Relaxed structures: CuSe2

One point defect at a time was put into CuSe2: Cu vacancy; Se-on-Cu antisite; Se vacancy. The perfect cell has 24 atoms. Its lattice was held, and the atoms relaxed.

A neutral Cu vacancy in CuSe2 (Pa-3), 24-atom cell, relaxed in PBEsol (GPAW):
{"group": "R-3", "cell": {"a": 8.563, "c": 20.975}, "sites": [["Cu", "3b", 0, 0, 0.5], ["Cu", "9d", 0, 0.5, 0.5], ["Cu", "9e", 0, 0.5, 0], ["Se", "6c", 0, 0, 0.192], ["Se", "6c", 0, 0, 0.3049], ["Se", "18f", 0.0138, 0.7532, 0.0642], ["Se", "18f", 0.0219, 0.7651, 0.5648]]}

A neutral Se-on-Cu antisite in CuSe2 (Pa-3), 24-atom cell, relaxed in PBEsol (GPAW):
{"group": "R-3", "cell": {"a": 8.563, "c": 20.975}, "sites": [["Cu", "3b", 0, 0, 0.5], ["Cu", "9d", 0, 0.5, 0.5], ["Cu", "9e", 0, 0.5, 0], ["Se", "3a", 0, 0, 0], ["Se", "6c", 0, 0, 0.1933], ["Se", "6c", 0, 0, 0.3065], ["Se", "18f", 0.0128, 0.7553, 0.5644], ["Se", "18f", 0.016, 0.7434, 0.0678]]}

A neutral Se vacancy in CuSe2 (Pa-3), 24-atom cell, relaxed in PBEsol (GPAW):
{"group": "R3", "cell": {"a": 8.563, "c": 20.975}, "sites": [["Cu", "3a", 0, 0, 0.4992], ["Cu", "3a", 0, 0, 0.9994], ["Cu", "9b", 0.1705, 0.3424, 0.3325], ["Cu", "9b", 0.1735, 0.3515, 0.8343], ["Se", "3a", 0, 0, 0.1999], ["Se", "3a", 0, 0, 0.3129], ["Se", "3a", 0, 0, 0.6955], ["Se", "9b", 0.013, 0.7555, 0.0664], ["Se", "9b", 0.0168, 0.7537, 0.562], ["Se", "9b", 0.0836, 0.4036, 0.1024], ["Se", "9b", 0.0949, 0.4142, 0.5979]]}
